Relaxed structures: Ag4Sn2Se3STe2

In Ag4Sn2Se3STe2, every Ag atom was replaced by Li, Na, Cu or Au. Each began in the structure of Ag4Sn2Se3STe2, and the atoms and the lattice relaxed within its symmetry.

Ag4Sn2Se3STe2 (P1), relaxed in PBEsol (our DFT code):
12
Lattice="6.3062 -3.7147 0.0195 6.3206 3.739 0.0113 0.0174 -0.0078 7.1489" pbc="T T T"
Ag 2.201 1.15 0.166
Te 6.348 1.318 2.52
S 2.113 1.244 2.626
Se 10.498 1.208 2.61
Sn 6.346 -1.399 3.271
Ag 2.223 -1.07 3.534
Ag 10.376 -1.24 3.574
Te 6.376 -1.314 6.107
Se 2.162 -1.187 6.144
Se 10.445 -1.222 6.181
Sn 6.326 1.405 6.827
Ag 10.469 1.197 7.157

Ag4Sn2Se3STe2 (P1), relaxed in optPBE-vdW (VASP):
12
Lattice="6.4573 -3.8046 0.026 6.4764 3.8371 0.0178 0.0246 -0.0078 7.3647" pbc="T T T"
Ag 2.276 1.129 0.198
Te 6.501 1.35 2.574
S 8.587 -2.487 2.745
Se 10.787 1.265 2.693
Sn 6.49 -1.402 3.383
Ag 2.295 -1.074 3.63
Ag 10.626 -1.25 3.718
Te 6.555 -1.338 6.27
Se 2.181 -1.243 6.32
Se 10.724 -1.272 6.396
Sn 6.481 1.418 7.045
Ag 10.731 1.238 7.374

Ag4Sn2Se3STe2 (P1), relaxed in r2SCAN0 (our DFT code):
12
Lattice="6.3783 -3.7717 0.007 6.3869 3.7865 0.0129 0.0112 0.0057 7.2076" pbc="T T T"
Ag 2.224 1.127 0.163
Te 6.408 1.281 2.486
Se 4.283 -2.495 2.634
S 8.441 -2.44 2.677
Sn 6.411 -1.382 3.294
Ag 10.5 -1.215 3.594
Ag 2.233 -1.051 3.564
Te 6.439 -1.277 6.098
Se 4.249 2.476 6.238
Se 8.506 2.533 6.228
Sn 6.393 1.389 6.882
Ag 10.584 1.183 7.208

Ag4Sn2Se3STe2 (P1), relaxed in LDA (CP2K):
12
Lattice="6.2436 -3.6834 0.0193 6.2552 3.703 0.0128 0.018 -0.0062 7.1046" pbc="T T T"
Ag 2.19 1.127 0.168
Te 6.284 1.308 2.492
S 8.334 -2.446 2.626
Se 10.388 1.2 2.597
Sn 6.282 -1.383 3.245
Ag 2.212 -1.046 3.528
Ag 10.26 -1.215 3.563
Te 6.313 -1.307 6.054
Se 2.143 -1.182 6.107
Se 10.343 -1.219 6.143
Sn 6.263 1.384 6.781
Ag 10.352 1.168 7.127

Li4Sn2Se3STe2 (P1), relaxed in r2SCAN (our DFT code):
12
Lattice="6.3113 -3.6812 0.0016 6.321 3.6975 0.0001 0.001 -0.0013 7.0422" pbc="T T T"
Li 2.333 1.065 0.155
Se 4.211 -2.45 2.514
Te 6.339 1.318 2.513
S 8.395 -2.416 2.554
Sn 6.357 -1.387 3.222
Li 10.239 -1.126 3.487
Li 2.34 -0.969 3.486
Te 6.356 -1.332 6.041
Se 2.116 -1.201 6.033
Se 4.156 2.42 6.039
Sn 6.317 1.377 6.729
Li 10.322 1.091 7.014

Li4Sn2Se3STe2 (P1), relaxed in r2SCAN0 (our DFT code):
12
Lattice="6.2915 -3.6673 0.0017 6.3002 3.6816 0.0004 0.0011 -0.0011 6.9977" pbc="T T T"
Li 2.321 1.059 0.151
Se 4.207 -2.432 2.504
S 8.358 -2.398 2.542
Te 6.318 1.301 2.489
Sn 6.336 -1.376 3.202
Li 10.209 -1.119 3.464
Li 2.329 -0.963 3.464
Te 6.335 -1.316 5.994
Se 2.101 -1.206 6
Se 4.156 2.402 6.005
Sn 6.298 1.364 6.689
Li 10.292 1.082 6.97

Li4Sn2Se3STe2 (P1), relaxed in HSE06 (our DFT code):
12
Lattice="6.3078 -3.6794 0.0024 6.3184 3.6972 0.001 0.0019 -0.0011 7.0236" pbc="T T T"
Li 2.327 1.066 0.157
Se 4.212 -2.447 2.512
Te 6.337 1.309 2.502
S 8.388 -2.412 2.552
Sn 6.354 -1.384 3.212
Li 10.236 -1.128 3.478
Li 2.335 -0.966 3.475
Te 6.354 -1.322 6.02
Se 2.113 -1.202 6.021
Se 4.158 2.418 6.028
Sn 6.315 1.375 6.711
Li 10.322 1.093 6.996

Na4Sn2Se3STe2 (P1), relaxed in r2SCAN (our DFT code):
12
Lattice="6.7691 -4.0462 -0.0014 6.8116 4.1177 -0.0171 -0.0105 -0.0154 7.3689" pbc="T T T"
Na 2.422 1.104 0.112
Te 6.826 1.286 2.505
Se 4.687 -2.503 2.726
S 8.83 -2.464 2.763
Sn 6.815 -1.387 3.358
Na 11.077 -1.103 3.587
Na 2.402 -1.001 3.632
Te 6.837 -1.258 6.189
Se 4.642 2.491 6.401
Se 8.881 2.584 6.4
Sn 6.787 1.411 7.038
Na 11.203 1.16 7.265

Na4Sn2Se3STe2 (P1), relaxed in r2SCAN0 (our DFT code):
12
Lattice="6.7639 -4.032 -0.0001 6.8053 4.1017 -0.0153 -0.0091 -0.0151 7.3072" pbc="T T T"
Na 2.417 1.097 0.102
Te 6.82 1.274 2.486
Se 4.697 -2.481 2.711
S 8.812 -2.442 2.745
Sn 6.811 -1.373 3.333
Na 11.068 -1.097 3.553
Na 2.4 -0.993 3.595
Te 6.831 -1.247 6.138
Se 4.654 2.47 6.356
Se 8.864 2.558 6.354
Sn 6.783 1.395 6.984
Na 11.195 1.151 7.201

Na4Sn2Se3STe2 (P1), relaxed in HSE06 (our DFT code):
12
Lattice="6.7968 -4.063 0.0041 6.8352 4.1279 -0.0104 -0.0041 -0.0145 7.3756" pbc="T T T"
Na 2.42 1.12 0.111
Te 6.852 1.262 2.493
Se 4.718 -2.515 2.748
S 8.857 -2.475 2.78
Sn 6.845 -1.395 3.359
Na 11.126 -1.127 3.605
Na 2.405 -1.012 3.635
Te 6.866 -1.241 6.18
Se 4.68 2.501 6.426
Se 8.916 2.587 6.425
Sn 6.821 1.412 7.044
Na 11.258 1.168 7.289

Cu4Sn2Se3STe2 (P1), relaxed in optPBE-vdW (VASP):
12
Lattice="6.1879 -3.5972 0.015 6.1967 3.612 0.0115 0.0151 -0.0034 6.8945" pbc="T T T"
Cu 2.234 1.115 0.138
S 2.235 1.113 2.454
Se 10.168 1.106 2.458
Te 6.219 1.409 2.597
Sn 6.261 -1.428 3.166
Cu 10.088 -1.187 3.397
Cu 2.259 -1.003 3.38
Se 2.245 -1.069 5.873
Se 10.117 -1.113 5.889
Te 6.224 -1.418 6.057
Sn 6.197 1.411 6.602
Cu 10.167 1.128 6.884

Cu4Sn2Se3STe2 (P1), relaxed in r2SCAN (our DFT code):
12
Lattice="6.0814 -3.537 0.0091 6.0863 3.5451 0.0075 0.0096 -0.0016 6.7864" pbc="T T T"
Cu 2.18 1.105 0.132
S 2.191 1.091 2.412
Se 9.99 1.082 2.413
Te 6.105 1.367 2.545
Sn 6.15 -1.418 3.108
Cu 9.92 -1.175 3.34
Cu 2.203 -0.995 3.329
Se 9.946 -1.096 5.791
Se 2.2 -1.05 5.781
Te 6.11 -1.378 5.949
Sn 6.086 1.396 6.497
Cu 9.995 1.11 6.773

Cu4Sn2Se3STe2 (P1), relaxed in r2SCAN0 (our DFT code):
12
Lattice="6.0489 -3.543 0.0081 6.0555 3.554 0.0069 0.0087 -0.0011 6.7933" pbc="T T T"
Cu 2.166 1.107 0.138
S 2.114 1.121 2.434
Se 9.986 1.105 2.425
Te 6.071 1.317 2.495
Sn 6.102 -1.395 3.113
Cu 2.185 -1 3.345
Cu 9.871 -1.177 3.362
Se 2.148 -1.07 5.803
Se 9.942 -1.116 5.816
Te 6.084 -1.331 5.901
Sn 6.063 1.381 6.495
Cu 9.955 1.116 6.78

Cu4Sn2Se3STe2 (P1), relaxed in HSE06 (our DFT code):
12
Lattice="6.0794 -3.5603 0.01 6.0902 3.5785 0.0067 0.0097 -0.0032 6.8243" pbc="T T T"
Cu 2.176 1.116 0.14
S 2.133 1.125 2.447
Se 10.038 1.111 2.437
Te 6.109 1.333 2.511
Sn 6.137 -1.402 3.127
Cu 9.927 -1.181 3.377
Cu 2.197 -1.006 3.357
Se 2.164 -1.072 5.83
Se 9.986 -1.116 5.845
Te 6.116 -1.341 5.937
Sn 6.095 1.392 6.521
Cu 10.009 1.127 6.81

Cu4Sn2Se3STe2 (P1), relaxed in LDA (CP2K):
12
Lattice="5.9862 -3.4844 0.0108 5.9948 3.4988 0.009 0.0114 -0.0018 6.6778" pbc="T T T"
Cu 2.153 1.08 0.133
S 2.189 1.067 2.37
Se 9.819 1.065 2.377
Te 6.016 1.362 2.51
Sn 6.062 -1.399 3.047
Cu 9.762 -1.143 3.299
Cu 2.178 -0.97 3.288
Se 9.767 -1.068 5.696
Se 2.184 -1.024 5.686
Te 6.014 -1.367 5.858
Sn 5.991 1.383 6.38
Cu 9.832 1.089 6.675

Au4Sn2Se3STe2 (P1), relaxed in PBEsol (our DFT code):
12
Lattice="6.1562 -4.1918 0.463 5.7532 3.4901 0.5428 0.5017 0.0513 7.1028" pbc="T T T"
Au 1.784 0.083 0.732
Au 4.886 -3.028 0.786
Te 6.304 0.981 2.563
S 8.008 -2.605 2.932
Sn 5.697 -1.688 3.35
Se 9.699 -0.013 3.581
Au 2.189 0.19 4.25
Au 4.84 2.157 4.357
Se 2.64 -1.405 5.996
Te 6.677 -1.56 6.137
Sn 5.958 1.09 6.822
Se 10.065 -1.591 7.089

Au4Sn2Se3STe2 (P1), relaxed in r2SCAN (our DFT code):
12
Lattice="6.3742 -4.0855 0.3225 6.2048 3.7627 0.3513 0.332 0.0118 7.0935" pbc="T T T"
Au 5.084 -2.786 0.609
Au 1.859 0.087 0.718
Te 6.543 1.052 2.444
S 8.336 -2.499 2.785
Sn 6.022 -1.626 3.152
Se 10.343 0.493 3.224
Au 2.077 0.079 4.202
Au 5.122 2.38 4.17
Te 6.774 -1.366 5.987
Se 8.599 2.265 6.354
Sn 6.17 1.304 6.682
Se 10.56 -1.247 6.763

Au4Sn2Se3STe2 (P1), relaxed in r2SCAN0 (our DFT code):
12
Lattice="6.3761 -3.9766 0.3416 6.2835 3.7825 0.3554 0.3436 0.002 7.1684" pbc="T T T"
Au 5.01 -2.744 0.506
Au 1.876 0.107 0.722
Te 6.588 1.075 2.509
S 8.367 -2.434 2.855
Se 10.478 0.778 3.197
Sn 6.128 -1.538 3.332
Au 5.1 2.489 4.095
Au 2.077 0.019 4.239
Te 6.797 -1.281 6.087
Se 8.646 2.291 6.445
Se 10.685 -1.241 6.78
Sn 6.291 1.327 6.915

Au4Sn2Se3STe2 (P1), held on the lattice of Ag4Sn2Se3STe2, relaxed in PBEsol (our DFT code):
12
Lattice="6.3063 -3.7146 0.0194 6.3206 3.739 0.0113 0.0173 -0.0078 7.1491" pbc="T T T"
Au 4.994 -2.525 0.293
Au 1.833 0.05 0.777
Te 6.577 1.322 2.153
S 8.25 -2.197 2.542
Se 10.231 0.875 2.532
Sn 5.904 -1.33 2.813
Au 5.023 2.518 3.863
Au 1.884 0.037 4.278
Te 6.573 -1.336 5.736
Se 10.231 -0.879 6.104
Se 8.424 2.227 6.109
Sn 5.942 1.334 6.367

Au4Sn2Se3STe2 (P1), held on the lattice of Ag4Sn2Se3STe2, relaxed in r2SCAN (our DFT code):
12
Lattice="6.3821 -3.7675 0.0138 6.3933 3.7866 0.0147 0.016 0.0008 7.2398" pbc="T T T"
Au 5.052 -2.5 0.274
Au 1.883 0.083 0.767
Te 6.587 1.258 2.184
Se 10.408 0.933 2.532
S 8.329 -2.249 2.571
Sn 6.006 -1.383 2.903
Au 5.053 2.479 3.898
Au 1.921 0.018 4.312
Te 6.598 -1.266 5.802
Se 10.401 -0.935 6.155
Se 8.482 2.293 6.194
Sn 6.029 1.386 6.513

Au4Sn2Se3STe2 (P1), held on the lattice of Ag4Sn2Se3STe2, relaxed in r2SCAN0 (our DFT code):
12
Lattice="6.3761 -3.7743 0.0067 6.3826 3.7855 0.0134 0.0113 0.0064 7.2065" pbc="T T T"
Au 4.94 -2.629 0.109
Au 1.883 0.121 0.744
Te 6.562 1.227 2.225
Se 10.459 1.071 2.467
S 8.312 -2.251 2.563
Sn 6.066 -1.369 3.038
Au 4.939 2.598 3.726
Au 1.914 -0.018 4.271
Te 6.573 -1.232 5.826
Se 10.447 -1.078 6.071
Se 8.449 2.298 6.176
Sn 6.077 1.37 6.637

Au4Sn2Se3STe2 (P1), held on the lattice of Ag4Sn2Se3STe2, relaxed in HSE06 (our DFT code):
12
Lattice="6.4007 -3.7916 0.0063 6.4104 3.8083 0.0129 0.0108 0.0063 7.2373" pbc="T T T"
Au 4.959 -2.664 0.089
Au 1.858 0.112 0.767
Te 6.615 1.244 2.234
Se 10.51 1.074 2.46
S 8.335 -2.27 2.587
Sn 6.085 -1.362 3.053
Au 4.985 2.645 3.726
Au 1.893 -0.011 4.31
Te 6.615 -1.248 5.854
Se 10.498 -1.069 6.074
Se 8.482 2.318 6.216
Sn 6.099 1.37 6.664
